Relaxed structures: MgCd3S3Se

One point defect at a time was put into MgCd3S3Se: Cd vacancy (site 1 of 3); Cd vacancy (site 2 of 3); H interstitial. The perfect cell has 32 atoms. Its lattice was held, and the atoms relaxed.

MgCd3S3Se (Pm), relaxed in r2SCAN+D3(BJ)-ATM:
{"group": "Pm", "cell": {"a": 6.745, "b": 4.154, "c": 7.196, "beta": 90.0}, "sites": [["Cd", "1a", 0.5084, 0, 0.1792], ["Cd", "1a", 0.9838, 0, 0.8354], ["Cd", "1b", 0.5058, 0.5, 0.6543], ["Mg", "1b", 0.0017, 0.5, 0.3314], ["S", "1a", 0.8855, 0, 0.1789], ["S", "1b", 0.3654, 0.5, 0.3299], ["S", "1b", 0.8813, 0.5, 0.6542], ["Se", "1a", 0.3761, 0, 0.8367]]}

A neutral Cd vacancy (site 1 of 3) in MgCd3S3Se (Pm), 32-atom cell, spin-polarized, relaxed in r2SCAN:
31
Lattice="-6.7726 0 7.2251 6.7726 0 7.2252 6.7726 8.3389 0" pbc="T T T"
Cd 0.125 0 1.167
Se 4.212 4.233 1.214
Cd 3.371 2.03 2.404
S 0.821 2.075 2.508
Cd 3.333 6.305 2.643
Mg -0.027 2.08 4.847
S 4.296 2.071 4.776
Mg 6.746 6.259 4.847
S -2.478 2.055 4.941
S 4.295 6.283 4.941
S 0.816 0 5.93
Cd 3.359 0 5.933
S 0.791 4.165 5.942
Cd 3.358 4.172 5.915
S 7.564 4.174 5.942
Se -2.609 0 8.135
Cd 0.054 0 8.377
Se 4.216 0 8.434
Se 4.212 4.106 8.44
Cd 0.118 4.188 8.417
Cd 6.89 4.151 8.417
Cd 3.371 6.309 9.629
S 0.786 2.073 9.705
S 0.821 6.263 9.733
S 7.559 6.265 9.705
Cd 3.333 2.034 9.869
S 4.296 6.268 12.001
Mg 0.015 2.07 12.069
Mg 6.788 6.269 12.069
Cd 3.358 4.167 13.141
S 0.705 0 13.183

A neutral Cd vacancy (site 1 of 3) in MgCd3S3Se (Pm), 32-atom cell, spin-polarized, relaxed in PBEsol (doubtful):
31
Lattice="-6.7241 0 7.164 6.7264 0 7.1662 6.7252 8.2891 0.0011" pbc="T T T"
Cd 0.132 0 1.125
Se 4.188 4.194 1.214
Cd 3.366 1.971 2.372
S 0.829 2.055 2.468
Cd 3.304 6.258 2.638
S 4.245 2.056 4.74
Mg -0.037 2.07 4.804
Mg 6.688 6.219 4.805
S -2.486 2.008 4.924
S 4.239 6.281 4.925
S 0.809 0 5.901
Cd 3.325 0 5.898
S 0.8 4.141 5.902
S 7.525 4.148 5.903
Cd 3.346 4.158 5.86
Se -2.62 0 7.976
Cd -0.003 0 8.322
Se 4.194 0 8.384
Se 4.189 4.095 8.379
Cd 6.851 4.123 8.351
Cd 0.126 4.166 8.35
Cd 3.367 6.318 9.537
S 0.784 2.059 9.612
S 0.83 6.234 9.633
S 7.509 6.23 9.613
Cd 3.305 2.031 9.803
S 4.246 6.233 11.905
Mg 0.021 2.037 11.985
Mg 6.746 6.252 11.986
Cd 3.348 4.131 13.025
S 0.778 0 13.072

A neutral Cd vacancy (site 1 of 3) in MgCd3S3Se (Pm), 32-atom cell, spin-polarized, relaxed in r2SCAN+D3(BJ)-ATM:
31
Lattice="-6.7453 0 7.1964 6.7451 0 7.1962 6.7452 8.3078 -0.0001" pbc="T T T"
Cd 0.133 0 1.152
Se 4.192 4.226 1.214
Cd 3.361 2.016 2.385
S 0.816 2.066 2.501
Cd 3.317 6.289 2.648
Mg -0.036 2.07 4.829
S 4.285 2.062 4.751
Mg 6.709 6.238 4.829
S -2.48 2.02 4.947
S 4.265 6.287 4.947
S 0.812 0 5.903
Cd 3.346 0 5.909
S 0.786 4.147 5.915
Cd 3.348 4.156 5.888
S 7.531 4.161 5.915
Se -2.616 0 8.06
Cd 0.04 0 8.337
Se 4.204 0 8.401
Se 4.192 4.082 8.41
Cd 6.863 4.134 8.383
Cd 0.118 4.174 8.383
Cd 3.36 6.291 9.581
S 0.778 2.062 9.665
S 0.816 6.241 9.698
S 7.523 6.246 9.665
Cd 3.317 2.018 9.844
S 4.285 6.246 11.948
Mg 0.024 2.055 12.025
Mg 6.769 6.253 12.025
S 0.746 0 13.127
Cd 3.347 4.152 13.085

A neutral Cd vacancy (site 2 of 3) in MgCd3S3Se (Pm), 32-atom cell, relaxed in r2SCAN:
31
Lattice="-6.7726 0 7.2251 6.7726 0 7.2252 6.7726 8.3389 0" pbc="T T T"
Se 4.203 5.049 1.246
Cd 6.822 8.169 1.154
S 0.662 2.007 2.457
Cd 3.1 1.668 2.789
S 4.369 6.254 4.759
S 4.257 2.033 4.947
S -2.515 2.136 4.947
Mg -0.034 2.076 4.851
Mg 6.783 6.254 4.867
Cd 3.309 4.289 5.806
Cd 3.309 8.219 5.806
S 0.843 0.019 5.947
S 0.755 4.179 5.915
S 7.616 4.15 5.947
Cd 10.179 8.177 6.015
Se -2.508 0.152 8.301
Se 4.265 4.017 8.301
Cd 0.05 4.34 8.38
Cd 6.952 4.258 8.436
Cd 6.952 8.25 8.436
Se 10.976 7.459 8.472
Cd 3.526 6.254 9.494
S 0.662 2.162 9.683
S 7.683 6.254 9.697
S 0.986 6.254 9.77
Cd 3.1 2.501 10.014
S 4.341 6.254 11.882
Mg 6.8 6.254 11.936
Mg -0.034 2.094 12.076
S 7.528 8.329 13.14
Cd 3.406 4.331 13.24

A neutral Cd vacancy (site 2 of 3) in MgCd3S3Se (Pm), 32-atom cell, relaxed in PBEsol:
31
Lattice="-6.7241 0 7.164 6.7264 0 7.1662 6.7252 8.2891 0.0011" pbc="T T T"
Cd 6.758 8.115 1.141
Se 4.166 5.017 1.249
S 0.656 1.989 2.417
Cd 3.067 1.622 2.772
S 4.3 6.217 4.665
Mg -0.033 2.062 4.81
Mg 6.719 6.217 4.835
S 4.209 2.021 4.914
S -2.517 2.123 4.913
Cd 3.288 4.268 5.764
Cd 3.288 8.166 5.764
S 0.844 0.015 5.911
S 7.569 4.13 5.912
S 0.761 4.155 5.875
Cd 10.112 8.123 5.972
Se -2.468 0.136 8.23
Se 4.257 4.009 8.231
Cd 0.034 4.319 8.305
Cd 6.92 4.239 8.378
Se 10.892 7.417 8.415
Cd 6.92 8.195 8.378
Cd 3.484 6.217 9.417
S 0.657 2.156 9.582
S 7.703 6.217 9.605
S 0.974 6.217 9.679
Cd 3.068 2.523 9.937
S 4.308 6.217 11.781
Mg 6.767 6.217 11.829
Mg -0.031 2.082 11.975
S 7.487 8.279 13.041
Cd 3.388 4.311 13.136

A neutral Cd vacancy (site 2 of 3) in MgCd3S3Se (Pm), 32-atom cell, relaxed in r2SCAN+D3(BJ)-ATM:
31
Lattice="-6.7453 0 7.1964 6.7451 0 7.1962 6.7452 8.3078 -0.0001" pbc="T T T"
Cd 6.784 8.141 1.156
Se 4.171 5.026 1.26
S 0.658 2.003 2.446
Cd 3.093 1.675 2.767
S 4.348 6.231 4.719
Mg -0.032 2.067 4.832
Mg 6.756 6.231 4.845
S 4.241 2.029 4.926
S -2.504 2.125 4.927
Cd 3.29 4.277 5.777
Cd 3.29 8.184 5.777
S 0.842 0.018 5.921
S 7.587 4.136 5.921
S 0.746 4.163 5.896
Cd 10.143 8.15 5.996
Se -2.493 0.155 8.26
Se 4.252 3.999 8.26
Cd 6.93 4.247 8.402
Cd 0.038 4.321 8.352
Cd 6.93 8.215 8.402
Se 10.916 7.436 8.456
Cd 3.515 6.231 9.451
S 0.658 2.151 9.642
S 0.984 6.231 9.731
S 7.67 6.231 9.665
Cd 3.093 2.479 9.964
S 4.324 6.231 11.836
Mg 6.773 6.231 11.892
Mg -0.032 2.087 12.029
S 7.491 8.299 13.092
Cd 3.397 4.312 13.193

A neutral H interstitial in MgCd3S3Se (Pm), 32-atom cell, relaxed in r2SCAN:
33
Lattice="-6.7726 0 7.2251 6.7726 0 7.2252 6.7726 8.3389 0" pbc="T T T"
Cd 6.849 8.264 1.146
Se 4.122 4.152 1.201
S 0.601 2.085 2.504
Cd 3.179 2.085 2.502
Cd 3.296 6.236 2.544
S 4.238 2.085 4.81
Mg 6.71 6.251 4.821
Mg -0.018 2.085 4.925
S 4.27 6.257 4.856
S -2.476 2.085 4.966
Cd 3.287 0.007 5.888
S 0.746 4.193 5.922
Cd 3.287 4.162 5.888
S 7.505 4.172 5.905
Cd 3.275 8.307 5.939
S 7.518 8.315 5.922
Cd -0.018 4.293 8.343
Cd 6.755 8.216 8.343
Se -2.651 0.017 8.426
Se 4.169 4.248 8.363
Cd 6.849 4.244 8.371
Se 10.941 8.261 8.363
S 0.535 2.085 9.692
H 1.884 2.085 9.731
Cd 4.387 2.085 9.723
S 0.764 6.245 9.741
S 7.536 6.263 9.741
Cd 3.296 6.273 9.769
Mg 6.71 6.257 12.046
Mg -0.098 2.085 12.145
S 4.27 6.251 12.081
S 7.505 8.336 13.131
Cd 3.275 4.202 13.164

A neutral H interstitial in MgCd3S3Se (Pm), 32-atom cell, relaxed in PBEsol:
33
Lattice="-6.7241 0 7.164 6.7264 0 7.1662 6.7252 8.2891 0.0011" pbc="T T T"
Cd 6.802 8.217 1.14
Se 4.097 4.13 1.19
S 0.606 2.072 2.464
Cd 3.16 2.072 2.473
Cd 3.272 6.197 2.523
S 4.191 2.072 4.767
S 4.222 6.215 4.822
Mg 6.66 6.215 4.782
S -2.472 2.072 4.932
Mg -0.016 2.072 4.881
Cd 3.261 0.013 5.846
Cd 3.261 4.131 5.846
S 7.459 4.149 5.868
S 0.746 4.169 5.886
Cd 3.25 8.255 5.89
S 7.471 8.265 5.887
Se 4.149 4.227 8.297
Cd 6.803 4.217 8.305
Cd -0.015 4.257 8.282
Cd 6.711 8.176 8.283
Se 10.874 8.207 8.298
Se -2.627 0.015 8.354
S 0.536 2.072 9.595
H 1.903 2.072 9.624
Cd 4.35 2.072 9.647
S 0.764 6.207 9.644
S 7.489 6.226 9.645
Cd 3.273 6.237 9.688
Mg 6.662 6.219 11.947
Mg -0.096 2.072 12.044
S 4.223 6.219 11.987
S 7.46 8.284 13.033
Cd 3.251 4.179 13.055

A neutral H interstitial in MgCd3S3Se (Pm), 32-atom cell, relaxed in r2SCAN+D3(BJ)-ATM:
33
Lattice="-6.7453 0 7.1964 6.7451 0 7.1962 6.7452 8.3078 -0.0001" pbc="T T T"
Cd 6.81 8.231 1.14
Se 4.113 4.133 1.198
S 0.589 2.077 2.492
Cd 3.157 2.077 2.491
Cd 3.282 6.206 2.536
S 4.23 2.077 4.785
S 4.255 6.235 4.839
Mg 6.683 6.229 4.802
Mg -0.025 2.077 4.905
S -2.474 2.077 4.952
Cd 3.273 0.012 5.857
Cd 3.273 4.142 5.857
S 0.741 4.176 5.894
S 7.471 4.159 5.882
Cd 3.258 8.273 5.92
S 7.486 8.286 5.894
Se 4.137 4.233 8.328
Cd 6.81 4.23 8.336
Cd -0.006 4.271 8.311
Cd 6.74 8.19 8.311
Se 10.882 8.229 8.328
Se -2.632 0.021 8.394
S 0.554 2.077 9.655
H 1.902 2.077 9.696
Cd 4.372 2.077 9.686
S 0.758 6.224 9.703
S 7.503 6.237 9.703
Cd 3.282 6.256 9.732
S 4.254 6.227 12.036
Mg 6.683 6.232 11.998
Mg -0.089 2.077 12.093
Cd 3.258 4.188 13.116
S 7.47 8.303 13.078
